Crystal record: PtCo4Al5 (P4/m)

PtCo4Al5 was modelled from PtNi4Al5 (P4/m; itself made from NiAl by substitution) by replacing Ni by Co.

We optimised the atoms and lattice with plane-wave PBEsol in Quantum ESPRESSO, keeping the symmetry. We then ran r2SCAN+SOC (VASP) and rMGGAC (VASP) on the result. For comparison we relaxed it with the machine-learned potential PET-OMat-S.

Computing times, on virtual CPUs of a shared AMD EPYC server
Method | k-points | One run
PBEsol (Quantum ESPRESSO) | 5×5×11 | 2.7 min on 8 CPUs
r2SCAN+SOC (VASP) | 5×5×11 | not given
rMGGAC (VASP) | 5×5×11 | not given
r2SCAN (VASP) | 5×5×11 | not given
PET-OMat-S | n/a | under 1 s on 1 CPU
PBEsol+DMFT (w2dynamics) | 14×6×6 | not given
One run is the wall time to compute the 10-atom cell from scratch, at fixed geometry with those k-points, plus any analysis of its bands, orbitals and charges, which differs between methods. DMFT's k-points and times are for primitive cells, which can have fewer atoms, and one run covers its bands and all the iterations of its loop.

rMGGAC is the meta-GGA MGGAC with a revised correlation, which also depends on the kinetic energy density. The density of states is a broadened average over interpolated bands, and can be 20% or more from the value at the Fermi level itself. The spins were started parallel, and another order may lie lower.

Property | Method and value
Formation energy (eV/atom) | PBEsol gives −0.647, PET-OMat-S gives −0.662
Spin moment per atom (μB) | PBEsol gives 0.13, r2SCAN+SOC gives 0.19, rMGGAC gives 0.20
Volume per atom (Å³) | PBEsol gives 11.86, PET-OMat-S gives 12.27
Bulk modulus (GPa) | PET-OMat-S gives 170
Density of states at E_F (states/eV per atom) | PBEsol gives 0.50, r2SCAN+SOC gives 0.34, rMGGAC gives 0.35

It has no band gap in PBEsol, and the states at the Fermi level are mainly Co d. The force field EAM disagrees on the volume per atom, giving 13.68 Å³. Dynamical mean-field theory (PBEsol+DMFT in w2dynamics; U = 7.3 eV and J = 0.88 eV on Co d) describes the paramagnet at 600 K. Such results depend on U and J. The paramagnet is a Fermi liquid. It has a mass enhancement of 1.6 and no large unscreened d moment.

At 0 K, PET-OMat-S finds no imaginary vibration in a supercell of 20 atoms.

{"space_group": "P4/m (No. 83)", "abc_angstrom": [6.412, 6.412, 2.886], "angles": [90, 90, 90], "sites": [["Al", "4k", 0.3181, 0.1047, 0.5], ["Al", "1d", 0.5, 0.5, 0.5], ["Co", "4j", 0.2026, 0.3931, 0], ["Pt", "1a", 0, 0, 0]]}